Relaxed structures: TiBi2AlO6

In TiBi2AlO6, every Ti atom was replaced by Mn or Ru. Each began in the structure of TiBi2AlO6, and the atoms and the lattice relaxed within its symmetry.

TiBi2AlO6 (R3), relaxed in BEEF-vdW (VASP):
{"group": "R3", "cell": {"a": 5.609, "c": 13.538}, "sites": [["Al", "3a", 0, 0, 0.2863], ["Bi", "3a", 0, 0, 0.0038], ["Bi", "3a", 0, 0, 0.5233], ["O", "9b", 0.0027, 0.4477, 0.5495], ["O", "9b", 0.0211, 0.5615, 0.0461], ["Ti", "3a", 0, 0, 0.7704]]}

MnBi2AlO6 (R3), spin-polarized, unstable to distortion according to a learned potential, relaxed in BEEF-vdW (VASP):
{"group": "R3", "cell": {"a": 5.545, "c": 13.779}, "sites": [["Al", "3a", 0, 0, 0.7158], ["Bi", "3a", 0, 0, 0.4915], ["Bi", "3a", 0, 0, 0.9929], ["Mn", "3a", 0, 0, 0.2171], ["O", "9b", 0.1098, 0.3377, 0.7833], ["O", "9b", 0.1192, 0.7642, 0.2874]]}

MnBi2AlO6 (R3), spin-polarized, unstable to distortion according to a learned potential, relaxed in r2SCAN (our DFT code):
{"group": "R3", "cell": {"a": 5.476, "c": 13.624}, "sites": [["Al", "3a", 0, 0, 0.2845], ["Bi", "3a", 0, 0, 0.0056], ["Bi", "3a", 0, 0, 0.5064], ["Mn", "3a", 0, 0, 0.7836], ["O", "9b", 0.0062, 0.451, 0.5504], ["O", "9b", 0.0226, 0.5636, 0.0464]]}

RuBi2AlO6 (R-3), spin-polarized, relaxed in BEEF-vdW (VASP):
{"group": "R-3", "cell": {"a": 5.676, "c": 13.012}, "sites": [["Al", "3a", 0, 0, 0], ["Bi", "6c", 0, 0, 0.2357], ["O", "18f", 0.0318, 0.592, 0.7564], ["Ru", "3b", 0, 0, 0.5]]}
